Relaxed structures: Pb5Se4Te

Films of Pb5Se4Te were cut with (001), (010) or (100) faces. Each has the bulk's composition, and bare surfaces. Indices refer to the conventional cell of the ordered crystal (Immm). On the cubic axes of the simpler crystal in which Se and Te aren't told apart, (001) is of the type {110}, (010) is of the type {100} and (100) is of the type {110}. The in-plane lattice was held at the bulk's, and all atoms relaxed.

The (001) surface of Pb5Se4Te (Immm), 10.9 Å film, relaxed in r2SCAN (VASP):
10
Lattice="6.2668 0 0 0 4.4162 0 0 0 21.8842" pbc="T T F"
Se 0 2.208 6.514
Pb 3.133 2.208 6.701
Pb 0 0 8.446
Se 3.133 0 8.618
Te 0 2.208 10.942
Pb 3.133 2.208 10.942
Se 3.133 0 13.267
Pb 0 0 13.438
Pb 3.133 2.208 15.183
Se 0 2.208 15.371

The (001) surface of Pb5Se4Te (Immm), 10.9 Å film, relaxed in PBEsol (Quantum ESPRESSO):
10
Lattice="6.1797 0 0 0 4.3566 0 0 0 21.8842" pbc="T T F"
Se 0 2.178 6.561
Pb 3.09 2.178 6.761
Pb 0 0 8.492
Se 3.09 0 8.68
Te 0 2.178 10.942
Pb 3.09 2.178 10.942
Se 3.09 0 13.205
Pb 0 0 13.393
Pb 3.09 2.178 15.123
Se 0 2.178 15.324

The (010) surface of Pb5Se4Te (Immm), 9.3 Å film, relaxed in r2SCAN (VASP):
30
Lattice="22.0918 0 0 0 4.4162 0 0 0 19.1865" pbc="T T F"
Te 0 0 6.357
Pb 11.046 2.208 6.491
Se 4.523 0 6.571
Se 8.86 0 6.575
Se 13.232 0 6.575
Se 17.568 0 6.571
Pb 2.365 2.208 6.639
Pb 6.68 2.208 6.631
Pb 15.412 2.208 6.631
Pb 19.727 2.208 6.639
Pb 0 0 9.593
Pb 4.413 0 9.593
Pb 8.735 0 9.593
Pb 13.357 0 9.593
Pb 17.679 0 9.593
Se 2.195 2.208 9.593
Se 6.562 2.208 9.593
Te 11.046 2.208 9.593
Se 15.53 2.208 9.593
Se 19.897 2.208 9.593
Pb 2.365 2.208 12.547
Pb 19.727 2.208 12.547
Se 4.523 0 12.615
Se 8.86 0 12.611
Se 13.232 0 12.611
Se 17.568 0 12.615
Pb 6.68 2.208 12.556
Pb 15.412 2.208 12.556
Pb 11.046 2.208 12.696
Te 0 0 12.83

The (010) surface of Pb5Se4Te (Immm), 9.3 Å film, relaxed in PBEsol (Quantum ESPRESSO):
30
Lattice="21.7888 0 0 0 4.3566 0 0 0 19.1865" pbc="T T F"
Te 0 0 6.389
Pb 10.894 2.178 6.52
Se 4.464 0 6.595
Se 8.742 0 6.606
Se 13.047 0 6.606
Se 17.325 0 6.595
Pb 2.334 2.178 6.674
Pb 6.592 2.178 6.664
Pb 15.197 2.178 6.664
Pb 19.454 2.178 6.674
Pb 0 0 9.593
Pb 4.344 0 9.593
Pb 8.611 0 9.593
Pb 13.177 0 9.593
Pb 17.445 0 9.593
Se 2.161 2.178 9.593
Se 6.467 2.178 9.593
Te 10.894 2.178 9.593
Se 15.321 2.178 9.593
Se 19.628 2.178 9.593
Pb 2.334 2.178 12.512
Pb 6.592 2.178 12.522
Pb 15.197 2.178 12.522
Pb 19.454 2.178 12.512
Se 4.464 0 12.592
Se 8.742 0 12.581
Se 13.047 0 12.581
Se 17.325 0 12.592
Pb 10.894 2.178 12.667
Te 0 0 12.798

The (100) surface of Pb5Se4Te (Immm), 8.7 Å film, relaxed in r2SCAN (VASP):
40
Lattice="22.0918 0 0 0 6.2668 0 0 0 19.5416" pbc="T T F"
Te 11.046 0 6.281
Pb 2.324 3.133 6.493
Pb 19.768 3.133 6.493
Se 2.216 0 6.572
Se 6.539 0 6.556
Se 15.553 0 6.556
Se 19.876 0 6.572
Pb 6.617 3.133 6.563
Pb 11.046 3.133 6.616
Pb 15.475 3.133 6.563
Pb 8.747 0 8.346
Pb 13.345 0 8.346
Pb 0 0 8.402
Pb 4.375 0 8.441
Pb 17.717 0 8.441
Te 0 3.133 8.446
Se 4.432 3.133 8.398
Se 8.797 3.133 8.406
Se 13.295 3.133 8.406
Se 17.66 3.133 8.398
Se 2.249 0 11.135
Se 6.614 0 11.143
Te 11.046 0 11.096
Se 15.478 0 11.143
Se 19.843 0 11.135
Pb 6.671 3.133 11.101
Pb 11.046 3.133 11.139
Pb 15.42 3.133 11.101
Pb 2.299 3.133 11.195
Pb 19.793 3.133 11.195
Pb 0 0 12.926
Pb 4.429 0 12.979
Pb 8.722 0 13.049
Pb 13.37 0 13.049
Pb 17.663 0 12.979
Se 4.507 3.133 12.986
Se 8.83 3.133 12.97
Se 13.262 3.133 12.97
Se 17.585 3.133 12.986
Te 0 3.133 13.26

The (100) surface of Pb5Se4Te (Immm), 8.7 Å film, relaxed in PBEsol (Quantum ESPRESSO):
40
Lattice="21.7888 0 0 0 6.1797 0 0 0 19.5416" pbc="T T F"
Te 10.894 0 6.285
Se 2.185 0 6.584
Se 6.441 0 6.573
Se 15.348 0 6.573
Se 19.604 0 6.584
Pb 2.275 3.09 6.621
Pb 19.514 3.09 6.621
Pb 6.52 3.09 6.678
Pb 15.269 3.09 6.678
Pb 10.894 3.09 6.757
Pb 0 0 8.413
Pb 8.63 0 8.366
Pb 13.159 0 8.366
Pb 4.313 0 8.476
Pb 17.475 0 8.476
Se 4.365 3.09 8.527
Se 8.669 3.09 8.54
Se 13.119 3.09 8.54
Se 17.423 3.09 8.527
Te 0 3.09 8.599
Te 10.894 0 10.943
Se 2.225 0 11.001
Se 6.529 0 11.015
Se 15.26 0 11.015
Se 19.564 0 11.001
Pb 6.581 3.09 11.066
Pb 10.894 3.09 11.129
Pb 15.208 3.09 11.066
Pb 2.264 3.09 11.175
Pb 19.525 3.09 11.175
Pb 0 0 12.785
Pb 4.374 0 12.863
Pb 8.62 0 12.921
Pb 13.169 0 12.921
Pb 17.415 0 12.863
Se 4.454 3.09 12.969
Se 8.709 3.09 12.957
Se 13.08 3.09 12.957
Se 17.335 3.09 12.969
Te 0 3.09 13.256
